Relaxed structures: Cu3PdN

Superlattices of Cu3PdN and Cu3RhN were built with (001) interfaces. Each has n planes of Pd and then n of Rh, and n was varied. Each stands free: its atoms and lattice relaxed, so the two kinds of layer share one in-plane lattice. The two pure crystals are given unstrained, in the same structure.

Cu3PdN (Pm-3m), relaxed in PBE (VASP):
{"group": "Pm-3m", "cell": {"a": 3.889}, "sites": [["Cu", "3c", 0, 0.5, 0.5], ["N", "1b", 0.5, 0.5, 0.5], ["Pd", "1a", 0, 0, 0]]}

Cu6PdRhN2 (P4/mmm), 2 + 2 superlattice, relaxed in PBE (VASP):
{"group": "P4/mmm", "cell": {"a": 3.875, "c": 15.519}, "sites": [["Cu", "2e", 0, 0.5, 0.5], ["Cu", "2f", 0, 0.5, 0], ["Cu", "2h", 0.5, 0.5, 0.1246], ["Cu", "2h", 0.5, 0.5, 0.3746], ["Cu", "4i", 0, 0.5, 0.2485], ["N", "1c", 0.5, 0.5, 0], ["N", "1d", 0.5, 0.5, 0.5], ["N", "2h", 0.5, 0.5, 0.2496], ["Pd", "2g", 0, 0, 0.3743], ["Rh", "2g", 0, 0, 0.1239]]}

Cu3RhN (Pm-3m), spin-polarized, relaxed in PBE (VASP):
{"group": "Pm-3m", "cell": {"a": 3.867}, "sites": [["Cu", "3c", 0, 0.5, 0.5], ["N", "1b", 0.5, 0.5, 0.5], ["Rh", "1a", 0, 0, 0]]}
